Hexagonal ZnV4GaC2 from first principles

This crystal was modelled from MgV4GaC2 (P-6m2) by replacing Mg by Zn.

How was it computed?
The DFT code relaxed the cell in r2SCAN, with the DFT code's soft PAW datasets, plane waves to 500 eV, Gaussian smearing of 0.1 eV. A copy was also relaxed with the hybrid HSE06 and PBEsol.

Computing times, on virtual CPUs of a shared AMD EPYC server
Method | k-points | One run
r2SCAN | 16×16×3 | 59 s on 1 CPU
PBEsol | 16×16×3 | 32 s on 1 CPU
r2SCAN+SOC | 16×16×3 | 2 min on 1 CPU
HSE06 | 13×13×3 | 47 s on 6 CPUs
One run is the wall time to compute the 8-atom cell from scratch, at fixed geometry with those k-points, plus any analysis of its bands, orbitals and charges, which differs between methods.

The formation energy's elemental references include diamond-cubic C. The resistivity is only the part that phonons cause in a perfect, ordered crystal, by the Boltzmann equation with harmonic phonons and no thermal expansion. In tests, half of 74 compounds measured 1.1 to 2 times r2SCAN's value, or 1.2 to 2.1 times PBEsol's, in part from their defects. A quarter measured more, carbides often several times as much, and a few about a third less than was computed. The mean over directions is the inverse of the mean conductivity, and is near a polycrystal's value. HSE06 tends to make a metal's bands too wide and its moments too large, so a GGA is often nearer to measurement.

Where are the atoms?
The crystal is hexagonal, P-6m2 (No. 187), with a = 2.912 Å, c = 12.868 Å. Its sites are C 2h (1/3, 2/3, 0.2501); Zn 1e (2/3, 1/3, 0); V 2i (2/3, 1/3, 0.3363), 2g (0, 0, 0.1671); Ga 1b (0, 0, 1/2).

What does the calculation predict?
Property | Method and value
Formation energy (eV/atom) | r2SCAN gives −0.538, HSE06 gives −0.560, PBEsol gives −0.517
Volume per atom (Å³) | r2SCAN gives 11.81, HSE06 gives 11.68, PBEsol gives 11.62
Resistivity from phonons at 300 K (mean over directions), in μΩ cm | r2SCAN gives 40.3, PBEsol gives 32.2
Bulk modulus (GPa) | PBEsol gives 182

It has no band gap in r2SCAN, and the states at the Fermi level are mainly V d. It has none in HSE06 either.

What is known of its stability?
At 0 K, r2SCAN finds no imaginary vibration in a supercell of 400 atoms.